Pd2SnPtTe4 (Pm)

This crystal was modelled from PdPtTe2 (P21/m; itself made from PtTe by substitution) by making a 1 + 1 superlattice of Pt and Sn (010) planes ({11-20} on the underlying hexagonal axes).

The geometry is from PBEsol (VASP, 450 eV cutoff) under symmetry constraints. Values from the machine-learned potential PET-OMAD-S follow a separate relaxation.

Computing times, on virtual CPUs of a shared server
Method | k-points | One run
PBEsol (VASP) | 9×6×6 | 2.2 min on 4 CPUs
r2SCAN+rVV10 (VASP) | 9×6×6 | 4.6 min on 6 CPUs
PET-OMAD-S | n/a | under 1 s on 1 CPU
One run is the wall time to compute the 8-atom cell from scratch, at fixed geometry with those k-points, plus any analysis of its bands, orbitals and charges, which differs between methods.

The density of states is a broadened average over interpolated bands, and can be 20% or more from the value at the Fermi level itself.

Method | Formation energy (eV/atom) | Volume per atom (Å³) | Density of states within 0.4 eV of E_F (states/eV per atom)
PBEsol | −0.253 | 23.47 | 0.51
PET-OMAD-S | −0.246 | 23.49 | n/a

It has no band gap in PBEsol, and the states at the Fermi level are mainly Te p and Pd d.

At 0 K, PET-OMAD-S finds it unstable against strain.

data_Pd2SnPtTe4
_symmetry_space_group_name_H-M 'Pm'
_symmetry_Int_Tables_number 6
_cell_length_a 6.896
_cell_length_b 4.107
_cell_length_c 7.041
_cell_angle_alpha 90
_cell_angle_beta 109.67
_cell_angle_gamma 90
loop_
_atom_site_label
_atom_site_fract_x
_atom_site_fract_y
_atom_site_fract_z
Pd1 0.8912 0 0.3835
Pd2 0.1004 0.5 0.6192
Te1 0.6937 0 0.6447
Te2 0.3068 0 0.8209
Te3 0.7042 0.5 0.162
Te4 0.3392 0.5 0.3882
Sn1 0.0903 0 0.1065
Pt1 0.8741 0.5 0.8749